Relaxed structures: Ga2Al2PAs3

In Ga2Al2PAs3, every P atom was replaced by N or Sb. Each began in the structure of Ga2Al2PAs3, and the atoms and the lattice relaxed within its symmetry.

Ga2Al2PAs3 (P3m1), relaxed in r2SCAN:
{"group": "P3m1", "cell": {"a": 3.965, "c": 13.049}, "sites": [["Al", "1b", "1/3", "2/3", 0.0047], ["Al", "1c", "2/3", "1/3", 0.2445], ["As", "1b", "1/3", "2/3", 0.6872], ["As", "1c", "2/3", "1/3", 0.4337], ["As", "1c", "2/3", "1/3", 0.9401], ["Ga", "1b", "1/3", "2/3", 0.4988], ["Ga", "1c", "2/3", "1/3", 0.7516], ["P", "1b", "1/3", "2/3", 0.1874]]}

Ga2Al2PAs3 (P3m1), relaxed in PBEsol:
{"group": "P3m1", "cell": {"a": 3.961, "c": 13.022}, "sites": [["Al", "1b", "1/3", "2/3", 0.0049], ["Al", "1c", "2/3", "1/3", 0.2443], ["As", "1b", "1/3", "2/3", 0.6872], ["As", "1c", "2/3", "1/3", 0.4337], ["As", "1c", "2/3", "1/3", 0.94], ["Ga", "1b", "1/3", "2/3", 0.4987], ["Ga", "1c", "2/3", "1/3", 0.7516], ["P", "1b", "1/3", "2/3", 0.1877]]}

Ga2Al2NAs3 (P3m1), unstable to distortion according to a learned potential, relaxed in r2SCAN:
{"group": "P3m1", "cell": {"a": 3.801, "c": 12.401}, "sites": [["Al", "1b", "1/3", "2/3", 0.0342], ["Al", "1c", "2/3", "1/3", 0.2182], ["As", "1b", "1/3", "2/3", 0.6871], ["As", "1c", "2/3", "1/3", 0.4161], ["As", "1c", "2/3", "1/3", 0.9574], ["Ga", "1b", "1/3", "2/3", 0.4896], ["Ga", "1c", "2/3", "1/3", 0.7604], ["N", "1b", "1/3", "2/3", 0.185]]}

Ga2Al2NAs3 (P3m1), unstable to distortion according to a learned potential, relaxed in PBEsol:
{"group": "P3m1", "cell": {"a": 3.796, "c": 12.392}, "sites": [["Al", "1b", "1/3", "2/3", 0.0347], ["Al", "1c", "2/3", "1/3", 0.2174], ["As", "1b", "1/3", "2/3", 0.6868], ["As", "1c", "2/3", "1/3", 0.4158], ["As", "1c", "2/3", "1/3", 0.9572], ["Ga", "1b", "1/3", "2/3", 0.4895], ["Ga", "1c", "2/3", "1/3", 0.7604], ["N", "1b", "1/3", "2/3", 0.1861]]}

Ga2Al2SbAs3 (P3m1), relaxed in r2SCAN:
{"group": "P3m1", "cell": {"a": 4.086, "c": 13.506}, "sites": [["Al", "1b", "1/3", "2/3", 0.9875], ["Al", "1c", "2/3", "1/3", 0.2625], ["As", "1b", "1/3", "2/3", 0.6873], ["As", "1c", "2/3", "1/3", 0.445], ["As", "1c", "2/3", "1/3", 0.9297], ["Ga", "1b", "1/3", "2/3", 0.5046], ["Ga", "1c", "2/3", "1/3", 0.7467], ["Sb", "1b", "1/3", "2/3", 0.1847]]}

Ga2Al2SbAs3 (P3m1), relaxed in PBEsol:
{"group": "P3m1", "cell": {"a": 4.08, "c": 13.478}, "sites": [["Al", "1b", "1/3", "2/3", 0.9873], ["Al", "1c", "2/3", "1/3", 0.263], ["As", "1b", "1/3", "2/3", 0.6874], ["As", "1c", "2/3", "1/3", 0.4457], ["As", "1c", "2/3", "1/3", 0.9295], ["Ga", "1b", "1/3", "2/3", 0.5044], ["Ga", "1c", "2/3", "1/3", 0.7464], ["Sb", "1b", "1/3", "2/3", 0.1843]]}
